Crystal record: Li2NbO3 (Immm)

This crystal was derived from Li2TaO3 (C2/m) by rearranging the Li and Ta atoms into a pattern of space group Immm, then replacing Ta by Nb.

Structure relaxed by r2SCAN in the program VASP. Also run on that structure: RPA@r2SCAN (VASP). Relaxed separately: the machine-learned potential MACE-MPA-0.

Computing times, on virtual CPUs of a shared AMD EPYC server
Method | k-points | One run
r2SCAN (VASP) | 14×14×14 | not given
OFR2 (VASP) | 14×14×14 | not given
RPA@r2SCAN (VASP) | n/a | not given
MACE-MPA-0 | n/a | under 1 s on 1 CPU
PBEsol+DMFT (w2dynamics) | 14×14×14 | 12 min on 8 CPUs
One run is the wall time to compute the 6-atom cell from scratch, at fixed geometry with those k-points, plus any analysis of its bands, orbitals and charges, which differs between methods. The RPA's time for a cell covers about twenty starts of its program, on the primitive cell and several k-meshes, which count as one run. DMFT's k-points and times are for primitive cells, which can have fewer atoms, and one run covers its bands and all the iterations of its loop.

A machine-learned potential finds that this structure, once disturbed, distorts and gains at least 5 meV per atom. The RPA's numerical error is about 5 meV per atom in a crystal with a clear gap and 15 in one without, or at times three times that, so it doesn't resolve smaller differences. The density of states is a broadened average over interpolated bands, and can be 20% or more from the value at the Fermi level itself.

data_Li2NbO3
_symmetry_space_group_name_H-M 'Immm'
_symmetry_Int_Tables_number 71
_cell_length_a 2.886
_cell_length_b 4.009
_cell_length_c 9.463
_cell_angle_alpha 90
_cell_angle_beta 90
_cell_angle_gamma 90
loop_
_atom_site_label
_atom_site_fract_x
_atom_site_fract_y
_atom_site_fract_z
Nb1 0 0 0
Li1 0 0 0.3111
O1 0 0.5 0
O2 0.5 0 0.1606

At 0 K, MACE-MPA-0 finds it unstable, with imaginary vibration in a supercell of 48 atoms (down to 76i cm⁻¹).

Method | Formation energy (eV/atom) | Volume per atom (Å³) | Bulk modulus (GPa) | Density of states at E_F (states/eV per atom)
r2SCAN | −2.606 | 9.12 | n/a | 0.22
RPA@r2SCAN | −2.503 | n/a | n/a | n/a
MACE-MPA-0 | −2.436 | 9.48 | 139 | n/a

It has no band gap in r2SCAN, and the states at the Fermi level are mainly Nb d. Dynamical mean-field theory (PBEsol+DMFT in w2dynamics; U = 3.1 eV and J = 0.48 eV on Nb d; a static U of 8 eV on O p) describes the paramagnet at 600 K. Such results depend on U and J, and some true Mott insulators stay metals. The paramagnet is a Fermi liquid. It has a mass enhancement of 1.1 and no large unscreened d moment.